Relaxed structures: TaTi2Sn2Se10

In TaTi2Sn2Se10, one Se atom in 30 (site 9 of 10) was replaced by P or As. All runs used one cell of 45 atoms, in which the atoms and the lattice relaxed.

TaTi2Sn2Se10 (P3m1), relaxed in HSE06+D3(BJ):
{"group": "P3m1", "cell": {"a": 3.595, "c": 29.608}, "sites": [["Se", "1b", "1/3", "2/3", 0.0587], ["Se", "1b", "1/3", "2/3", 0.2589], ["Se", "1b", "1/3", "2/3", 0.4511], ["Se", "1b", "1/3", "2/3", 0.644], ["Se", "1b", "1/3", "2/3", 0.85], ["Se", "1c", "2/3", "1/3", 0.1526], ["Se", "1c", "2/3", "1/3", 0.3515], ["Se", "1c", "2/3", "1/3", 0.5444], ["Se", "1c", "2/3", "1/3", 0.74], ["Se", "1c", "2/3", "1/3", 0.9487], ["Sn", "1a", 0, 0, 0.0037], ["Sn", "1a", 0, 0, 0.7949], ["Ta", "1a", 0, 0, 0.2058], ["Ti", "1a", 0, 0, 0.4015], ["Ti", "1a", 0, 0, 0.5942]]}

P substituting for Se (site 9 of 10) in TaTi2Sn2Se10 (P3m1), 1 in 30, relaxed in r2SCAN+D3(BJ):
{"group": "P31m", "cell": {"a": 6.308, "c": 30.775}, "sites": [["P", "1a", 0, 0, 0.9445], ["Se", "1a", 0, 0, 0.1517], ["Se", "1a", 0, 0, 0.3579], ["Se", "1a", 0, 0, 0.551], ["Se", "1a", 0, 0, 0.7443], ["Se", "2b", "1/3", "2/3", 0.1519], ["Se", "2b", "1/3", "2/3", 0.3579], ["Se", "2b", "1/3", "2/3", 0.551], ["Se", "2b", "1/3", "2/3", 0.744], ["Se", "2b", "1/3", "2/3", 0.9412], ["Se", "3c", 0, 0.6571, 0.0489], ["Se", "3c", 0, 0.6667, 0.454], ["Se", "3c", 0, 0.6667, 0.647], ["Se", "3c", 0, 0.6668, 0.258], ["Se", "3c", 0, 0.6679, 0.8458], ["Sn", "3c", 0, 0.324, 0.9947], ["Sn", "3c", 0, 0.3333, 0.2049], ["Ta", "3c", 0, 0.3346, 0.795], ["Ti", "3c", 0, 0.3333, 0.4059], ["Ti", "3c", 0, 0.3333, 0.5988]]}

P substituting for Se (site 9 of 10) in TaTi2Sn2Se10 (P3m1), 1 in 30, relaxed in rVV10:
{"group": "P31m", "cell": {"a": 6.418, "c": 30.724}, "sites": [["P", "1a", 0, 0, 0.9444], ["Se", "1a", 0, 0, 0.1498], ["Se", "1a", 0, 0, 0.3566], ["Se", "1a", 0, 0, 0.5499], ["Se", "1a", 0, 0, 0.7433], ["Se", "2b", "1/3", "2/3", 0.1502], ["Se", "2b", "1/3", "2/3", 0.3566], ["Se", "2b", "1/3", "2/3", 0.5499], ["Se", "2b", "1/3", "2/3", 0.7431], ["Se", "2b", "1/3", "2/3", 0.9404], ["Se", "3c", 0, 0.6563, 0.0516], ["Se", "3c", 0, 0.6666, 0.4542], ["Se", "3c", 0, 0.6667, 0.6474], ["Se", "3c", 0, 0.6669, 0.2596], ["Se", "3c", 0, 0.6678, 0.8468], ["Sn", "3c", 0, 0.324, 0.9955], ["Sn", "3c", 0, 0.3333, 0.2048], ["Ta", "3c", 0, 0.3342, 0.795], ["Ti", "3c", 0, 0.3333, 0.4053], ["Ti", "3c", 0, 0.3333, 0.5984]]}

P substituting for Se (site 9 of 10) in TaTi2Sn2Se10 (P3m1), 1 in 30, relaxed in HSE06+D3(BJ):
{"group": "P31m", "cell": {"a": 6.209, "c": 29.544}, "sites": [["P", "1a", 0, 0, 0.942], ["Se", "1a", 0, 0, 0.1489], ["Se", "1a", 0, 0, 0.3558], ["Se", "1a", 0, 0, 0.5493], ["Se", "1a", 0, 0, 0.7424], ["Se", "2b", "1/3", "2/3", 0.1492], ["Se", "2b", "1/3", "2/3", 0.3558], ["Se", "2b", "1/3", "2/3", 0.5493], ["Se", "2b", "1/3", "2/3", 0.742], ["Se", "2b", "1/3", "2/3", 0.9388], ["Se", "3c", 0, 0.6574, 0.0505], ["Se", "3c", 0, 0.6667, 0.4559], ["Se", "3c", 0, 0.6667, 0.6494], ["Se", "3c", 0, 0.6669, 0.2596], ["Se", "3c", 0, 0.669, 0.8491], ["Sn", "3c", 0, 0.3239, 0.9943], ["Sn", "3c", 0, 0.3332, 0.2043], ["Ta", "3c", 0, 0.3355, 0.7957], ["Ti", "3c", 0, 0.3333, 0.4057], ["Ti", "3c", 0, 0.3333, 0.5992]]}

As substituting for Se (site 9 of 10) in TaTi2Sn2Se10 (P3m1), 1 in 30, relaxed in r2SCAN+D3(BJ):
{"group": "P31m", "cell": {"a": 6.314, "c": 30.854}, "sites": [["As", "1a", 0, 0, 0.942], ["Se", "1a", 0, 0, 0.1526], ["Se", "1a", 0, 0, 0.3582], ["Se", "1a", 0, 0, 0.5506], ["Se", "1a", 0, 0, 0.7433], ["Se", "2b", "1/3", "2/3", 0.1528], ["Se", "2b", "1/3", "2/3", 0.3582], ["Se", "2b", "1/3", "2/3", 0.5506], ["Se", "2b", "1/3", "2/3", 0.7431], ["Se", "2b", "1/3", "2/3", 0.9422], ["Se", "3c", 0, 0.6584, 0.0499], ["Se", "3c", 0, 0.6667, 0.4539], ["Se", "3c", 0, 0.6667, 0.6463], ["Se", "3c", 0, 0.6668, 0.2585], ["Se", "3c", 0, 0.6675, 0.8445], ["Sn", "3c", 0, 0.3271, 0.9963], ["Sn", "3c", 0, 0.3334, 0.2056], ["Ta", "3c", 0, 0.3343, 0.7938], ["Ti", "3c", 0, 0.3333, 0.406], ["Ti", "3c", 0, 0.3333, 0.5983]]}

As substituting for Se (site 9 of 10) in TaTi2Sn2Se10 (P3m1), 1 in 30, relaxed in rVV10:
{"group": "P31m", "cell": {"a": 6.423, "c": 30.81}, "sites": [["As", "1a", 0, 0, 0.9413], ["Se", "1a", 0, 0, 0.1508], ["Se", "1a", 0, 0, 0.3569], ["Se", "1a", 0, 0, 0.5495], ["Se", "1a", 0, 0, 0.7423], ["Se", "2b", "1/3", "2/3", 0.1511], ["Se", "2b", "1/3", "2/3", 0.3569], ["Se", "2b", "1/3", "2/3", 0.5495], ["Se", "2b", "1/3", "2/3", 0.7421], ["Se", "2b", "1/3", "2/3", 0.9411], ["Se", "3c", 0, 0.6579, 0.0527], ["Se", "3c", 0, 0.6666, 0.4541], ["Se", "3c", 0, 0.6667, 0.6467], ["Se", "3c", 0, 0.6669, 0.2601], ["Se", "3c", 0, 0.6676, 0.8454], ["Sn", "3c", 0, 0.3275, 0.9974], ["Sn", "3c", 0, 0.3333, 0.2056], ["Ta", "3c", 0, 0.334, 0.7938], ["Ti", "3c", 0, 0.3333, 0.4055], ["Ti", "3c", 0, 0.3333, 0.5979]]}

As substituting for Se (site 9 of 10) in TaTi2Sn2Se10 (P3m1), 1 in 30, relaxed in HSE06+D3(BJ):
{"group": "P31m", "cell": {"a": 6.212, "c": 29.641}, "sites": [["As", "1a", 0, 0, 0.9395], ["Se", "1a", 0, 0, 0.1499], ["Se", "1a", 0, 0, 0.356], ["Se", "1a", 0, 0, 0.5489], ["Se", "1a", 0, 0, 0.7414], ["Se", "2b", "1/3", "2/3", 0.1502], ["Se", "2b", "1/3", "2/3", 0.356], ["Se", "2b", "1/3", "2/3", 0.5489], ["Se", "2b", "1/3", "2/3", 0.7409], ["Se", "2b", "1/3", "2/3", 0.9399], ["Se", "3c", 0, 0.6586, 0.0518], ["Se", "3c", 0, 0.6667, 0.4558], ["Se", "3c", 0, 0.6667, 0.6486], ["Se", "3c", 0, 0.6669, 0.2602], ["Se", "3c", 0, 0.6684, 0.8477], ["Sn", "3c", 0, 0.3271, 0.9961], ["Sn", "3c", 0, 0.3333, 0.2051], ["Ta", "3c", 0, 0.3352, 0.7944], ["Ti", "3c", 0, 0.3333, 0.4058], ["Ti", "3c", 0, 0.3333, 0.5986]]}
